CrTiZrN3 (Imm2)

The starting structure is that of TiN (Fm-3m), with 1/3 of the Ti replaced by Zr and 1/3 of the Ti replaced by Cr in one ordered arrangement.

PBE: plane-wave DFT (Quantum ESPRESSO), gave the structure
MACE-MPA-0: machine-learned potential, relaxed for itself

Computing times, on virtual CPUs of a shared server
Method | k-points | One run
PBE (Quantum ESPRESSO) | 12×12×12 | 3 min on 8 CPUs
r2SCAN (VASP) | 12×12×12 | not given
MACE-MPA-0 | n/a | under 1 s on 1 CPU
One run is the wall time to compute the 6-atom cell from scratch, at fixed geometry with those k-points, plus any analysis of its bands, orbitals and charges, which differs between methods.

The density of states is a broadened average over interpolated bands, and can be 20% or more from the value at the Fermi level itself. Bulk CrTiZrN3 was computed with parallel spins. At its relaxed geometry under PBE, the lower of two antiparallel starts ends within 15 meV per magnetic atom, so the true order is left open.

The crystal is orthorhombic (Imm2). Its primitive cell in JSON:
{"lattice_angstrom": [[-3.0747, 0.0, 0.0], [0.0, 4.3958, 0.0], [1.5373, -2.1979, -4.5778]], "species": ["N", "N", "N", "Ti", "Cr", "Zr"], "fractional": [[0.9911, 0.4911, 0.9823], [0.6655, 0.1655, 0.331], [0.3444, 0.8444, 0.6888], [0.3395, 0.3395, 0.679], [0.9961, 0.9961, 0.9922], [0.6634, 0.6634, 0.3267]]}

At 0 K, MACE-MPA-0 finds no imaginary vibration in a supercell of 48 atoms.

Property | Method and value
Formation energy (eV/atom) | PBE gives −1.266, MACE-MPA-0 gives −1.257
Spin moment per atom (μB) | PBE gives 0.36
Volume per atom (Å³) | PBE gives 10.31, MACE-MPA-0 gives 10.19
Bulk modulus (GPa) | MACE-MPA-0 gives 223
Density of states at E_F (states/eV per atom) | PBE gives 0.36

It has no band gap in PBE, and the states at the Fermi level are mainly Ti d and Cr d.